Relaxed structures: PbCd2SeTe2

One point defect at a time was put into PbCd2SeTe2: Cd vacancy (site 4 of 4); Te vacancy (site 4 of 4). The perfect cell has 36 atoms. Its lattice was held, and the atoms relaxed.

PbCd2SeTe2 (Cm), relaxed in r2SCAN (VASP):
{"group": "Cm", "cell": {"a": 16.506, "b": 4.559, "c": 11.204, "beta": 107.63}, "sites": [["Cd", "2a", 0.0206, 0, 0.037], ["Cd", "2a", 0.1764, 0.5, 0.367], ["Cd", "2a", 0.3109, 0, 0.1424], ["Cd", "2a", 0.3622, 0, 0.7004], ["Pb", "2a", 0.1562, 0.5, 0.7471], ["Pb", "2a", 0.4795, 0.5, 0.4224], ["Se", "2a", 0.3003, 0.5, 0.2619], ["Se", "2a", 0.4761, 0, 0.5797], ["Te", "2a", 0.005, 0.5, 0.1847], ["Te", "2a", 0.158, 0, 0.9367], ["Te", "2a", 0.1922, 0, 0.5233], ["Te", "2a", 0.3626, 0.5, 0.8475]]}

PbCd2SeTe2 (Cm), relaxed in PBEsol (VASP):
{"group": "Cm", "cell": {"a": 16.319, "b": 4.511, "c": 10.932, "beta": 107.04}, "sites": [["Cd", "2a", 0.0224, 0, 0.0367], ["Cd", "2a", 0.1774, 0.5, 0.3664], ["Cd", "2a", 0.312, 0, 0.1364], ["Cd", "2a", 0.3615, 0, 0.7079], ["Pb", "2a", 0.1537, 0.5, 0.7388], ["Pb", "2a", 0.4805, 0.5, 0.4196], ["Se", "2a", 0.3017, 0.5, 0.2594], ["Se", "2a", 0.4742, 0, 0.5804], ["Te", "2a", 0.006, 0.5, 0.1875], ["Te", "2a", 0.1582, 0, 0.9328], ["Te", "2a", 0.1927, 0, 0.526], ["Te", "2a", 0.3596, 0.5, 0.858]]}

PbCd2SeTe2 (Cm), relaxed in LDA (CP2K):
{"group": "Cm", "cell": {"a": 16.256, "b": 4.456, "c": 10.739, "beta": 107.04}, "sites": [["Cd", "2a", 0.022, 0, 0.0388], ["Cd", "2a", 0.1822, 0.5, 0.3641], ["Cd", "2a", 0.3126, 0, 0.1262], ["Cd", "2a", 0.36, 0, 0.7124], ["Pb", "2a", 0.1505, 0.5, 0.7351], ["Pb", "2a", 0.4808, 0.5, 0.422], ["Se", "2a", 0.3057, 0.5, 0.2555], ["Se", "2a", 0.4732, 0, 0.5834], ["Te", "2a", 0.0086, 0.5, 0.1928], ["Te", "2a", 0.1544, 0, 0.9279], ["Te", "2a", 0.1934, 0, 0.5255], ["Te", "2a", 0.3566, 0.5, 0.8663]]}

A neutral Cd vacancy (site 4 of 4) in PbCd2SeTe2 (Cm), 36-atom cell, relaxed in r2SCAN (VASP):
35
Lattice="8.2034 -6.8387 0.9042 -8.2034 -6.8387 -0.9042 4.5436 0 -10.2414" pbc="T T T"
Te 1.705 -9.095 -9.844
Te 1.705 -4.582 -9.844
Te -2.089 -6.839 -9.336
Te 9.776 -6.839 -9.203
Te 6.112 -9.124 -8.395
Te 6.112 -4.553 -8.395
Pb 0.898 -11.493 -8.056
Pb 0.898 -2.184 -8.056
Pb 0.818 -6.839 -7.834
Cd 5.441 -11.415 -6.898
Cd 5.428 -6.839 -6.911
Cd 5.441 -2.262 -6.898
Se 3.012 -11.378 -5.895
Se 3.012 -2.3 -5.895
Se 3.032 -6.839 -5.835
Te -0.74 -9.134 -5.737
Te -0.74 -4.543 -5.737
Pb -6.011 -6.839 -5.239
Te 7.399 -6.839 -4.797
Pb 2.328 -9.091 -4.137
Cd -1.277 -6.839 -4.101
Pb 2.328 -4.587 -4.137
Se -3.808 -6.839 -3.284
Cd 6.871 -9.148 -3.145
Cd 6.871 -4.529 -3.145
Se 4.444 -8.979 -2.167
Se 4.444 -4.699 -2.167
Cd -4.31 -9.177 -2.106
Cd -4.31 -4.5 -2.106
Te 0.623 -6.839 -2.024
Te 0.743 -11.414 -1.931
Te 0.743 -2.263 -1.931
Cd -0.105 -9.107 -0.461
Cd -0.105 -4.57 -0.461
Cd 7.992 -6.839 0.511

A neutral Cd vacancy (site 4 of 4) in PbCd2SeTe2 (Cm), 36-atom cell, relaxed in PBEsol (VASP):
35
Lattice="8.1039 -6.766 0.9525 -8.1039 -6.766 -0.9525 4.4022 0 -10.0061" pbc="T T T"
Te 1.584 -8.998 -9.623
Te 1.584 -4.534 -9.623
Te -2.062 -6.766 -9.258
Te 9.506 -6.766 -9.004
Te 6.038 -9.031 -8.249
Te 6.038 -4.501 -8.249
Pb 0.834 -11.39 -7.829
Pb 0.834 -2.142 -7.829
Pb 0.744 -6.766 -7.619
Cd 5.359 -11.299 -6.773
Cd 5.33 -6.766 -6.79
Cd 5.359 -2.233 -6.773
Se 2.953 -11.266 -5.755
Se 2.953 -2.266 -5.755
Se 2.955 -6.766 -5.703
Te -0.753 -9.059 -5.649
Te -0.753 -4.473 -5.649
Pb -6.008 -6.766 -5.151
Te 7.27 -6.766 -4.668
Pb 2.237 -9.003 -4.02
Cd -1.292 -6.766 -4.034
Pb 2.237 -4.529 -4.02
Se -3.803 -6.766 -3.238
Cd 6.726 -9.043 -3.006
Cd 6.726 -4.489 -3.006
Cd -4.309 -9.095 -2.072
Cd -4.309 -4.437 -2.072
Se 4.327 -8.818 -2.018
Te 0.63 -6.766 -2.007
Se 4.327 -4.714 -2.018
Te 0.724 -11.297 -1.909
Te 0.724 -2.235 -1.909
Cd -0.13 -9.009 -0.447
Cd -0.13 -4.523 -0.447
Cd 7.844 -6.766 0.581

A neutral Cd vacancy (site 4 of 4) in PbCd2SeTe2 (Cm), 36-atom cell, relaxed in LDA (CP2K):
35
Lattice="8.0706 -6.6843 0.9666 -8.0706 -6.6843 -0.9666 4.3457 0 -9.8199" pbc="T T T"
Te 1.558 -8.892 -9.417
Te 1.558 -4.476 -9.417
Te -2.002 -6.684 -9.17
Te 9.43 -6.684 -8.764
Te 6.045 -8.926 -8.14
Te 6.045 -4.442 -8.14
Pb 0.821 -11.246 -7.645
Pb 0.821 -2.122 -7.645
Pb 0.749 -6.684 -7.451
Cd 5.345 -11.168 -6.671
Cd 5.315 -6.684 -6.688
Cd 5.345 -2.201 -6.671
Se 2.944 -11.142 -5.665
Se 2.944 -2.226 -5.665
Te -0.776 -8.949 -5.553
Se 2.946 -6.684 -5.605
Te -0.776 -4.419 -5.553
Pb -5.991 -6.684 -5.104
Te 7.221 -6.684 -4.558
Pb 2.22 -8.904 -3.965
Pb 2.22 -4.464 -3.965
Cd -1.345 -6.684 -3.948
Se -3.848 -6.684 -3.192
Cd 6.625 -8.933 -2.917
Cd 6.625 -4.435 -2.917
Cd -4.353 -8.987 -1.996
Se 4.233 -8.699 -1.963
Te 0.625 -6.684 -1.998
Se 4.233 -4.669 -1.963
Cd -4.353 -4.381 -1.996
Te 0.687 -11.168 -1.905
Te 0.687 -2.2 -1.905
Cd -0.131 -8.902 -0.442
Cd -0.131 -4.467 -0.442
Cd 7.802 -6.684 0.625

A neutral Te vacancy (site 4 of 4) in PbCd2SeTe2 (Cm), 36-atom cell, relaxed in r2SCAN (VASP):
35
Lattice="8.2034 -6.8387 0.9042 -8.2034 -6.8387 -0.9042 4.5436 0 -10.2414" pbc="T T T"
Cd -3.441 -6.839 -10.669
Te 1.63 -9.1 -9.913
Te 1.63 -4.577 -9.913
Te 9.998 -6.839 -8.917
Te 5.987 -9.271 -8.332
Te 5.987 -4.406 -8.332
Cd -2.789 -8.598 -8.109
Cd -2.789 -5.08 -8.109
Pb 0.792 -11.408 -7.969
Pb 0.792 -2.269 -7.969
Pb 0.775 -6.839 -7.949
Cd 5.422 -6.839 -6.928
Se 3.067 -11.468 -5.968
Se 2.917 -6.839 -6.007
Se 3.067 -2.209 -5.968
Te -0.856 -9.09 -5.777
Te -0.856 -4.587 -5.777
Pb -5.955 -6.839 -5.205
Te 7.397 -6.839 -4.793
Pb 2.229 -9.172 -4.379
Pb 2.229 -4.505 -4.379
Cd -1.19 -6.839 -4.063
Se -3.727 -6.839 -3.261
Cd 7.01 -9.126 -3.134
Cd 7.01 -4.552 -3.134
Se 4.454 -9.118 -2.383
Se 4.454 -4.56 -2.383
Cd -4.506 -9.123 -2.074
Cd -4.506 -4.555 -2.074
Te 0.794 -6.839 -1.91
Te 0.723 -11.539 -1.682
Te 0.723 -2.139 -1.682
Cd 3.944 -6.839 -1.109
Cd -0.147 -9.108 -0.42
Cd -0.147 -4.569 -0.42

A neutral Te vacancy (site 4 of 4) in PbCd2SeTe2 (Cm), 36-atom cell, relaxed in PBEsol (VASP):
35
Lattice="8.1039 -6.766 0.9525 -8.1039 -6.766 -0.9525 4.4022 0 -10.0061" pbc="T T T"
Cd -3.479 -6.766 -10.518
Te 1.505 -9.014 -9.691
Te 1.505 -4.518 -9.691
Te 9.815 -6.766 -8.639
Te 5.907 -9.178 -8.18
Te 5.907 -4.354 -8.18
Cd -2.784 -8.484 -8.027
Cd -2.784 -5.048 -8.027
Pb 0.65 -6.766 -7.754
Pb 0.726 -11.3 -7.727
Pb 0.726 -2.232 -7.727
Cd 5.304 -6.766 -6.793
Se 2.82 -6.766 -5.865
Se 2.999 -11.336 -5.825
Se 2.999 -2.196 -5.825
Te -0.893 -9.003 -5.699
Te -0.893 -4.529 -5.699
Pb -5.951 -6.766 -5.128
Te 7.277 -6.766 -4.675
Pb 2.114 -9.067 -4.24
Pb 2.114 -4.465 -4.24
Cd -1.198 -6.766 -3.999
Se -3.718 -6.766 -3.226
Cd 6.912 -9.023 -3.003
Cd 6.912 -4.509 -3.003
Se 4.361 -9.001 -2.312
Se 4.361 -4.531 -2.312
Cd -4.462 -9.044 -2.059
Cd -4.462 -4.488 -2.059
Te 0.788 -6.766 -1.889
Te 0.706 -11.417 -1.663
Te 0.706 -2.115 -1.663
Cd 3.857 -6.766 -0.999
Cd -0.178 -9.007 -0.409
Cd -0.178 -4.525 -0.409

A neutral Te vacancy (site 4 of 4) in PbCd2SeTe2 (Cm), 36-atom cell, relaxed in LDA (CP2K):
35
Lattice="8.0706 -6.6843 0.9666 -8.0706 -6.6843 -0.9666 4.3457 0 -9.8199" pbc="T T T"
Cd -3.478 -6.684 -10.348
Te 1.471 -8.908 -9.495
Te 1.471 -4.46 -9.495
Te 9.758 -6.684 -8.444
Te 5.906 -9.074 -8.046
Te 5.906 -4.295 -8.046
Cd -2.761 -8.341 -7.924
Cd -2.761 -5.027 -7.924
Pb 0.726 -11.178 -7.574
Pb 0.638 -6.684 -7.608
Pb 0.726 -2.19 -7.574
Cd 5.277 -6.684 -6.663
Se 2.793 -6.684 -5.77
Se 2.979 -11.197 -5.741
Se 2.979 -2.171 -5.741
Te -0.907 -8.897 -5.603
Te -0.907 -4.472 -5.603
Pb -5.938 -6.684 -5.097
Te 7.237 -6.684 -4.564
Pb 2.087 -8.956 -4.181
Pb 2.087 -4.413 -4.181
Cd -1.247 -6.684 -3.921
Se -3.758 -6.684 -3.193
Cd 6.83 -8.913 -2.907
Cd 6.83 -4.455 -2.907
Se 4.287 -8.879 -2.265
Se 4.287 -4.489 -2.265
Cd -4.473 -8.945 -2.017
Cd -4.473 -4.424 -2.017
Te 0.772 -6.684 -1.869
Te 0.683 -11.288 -1.64
Te 0.683 -2.08 -1.64
Cd 3.754 -6.684 -0.915
Cd -0.176 -8.9 -0.394
Cd -0.176 -4.469 -0.394
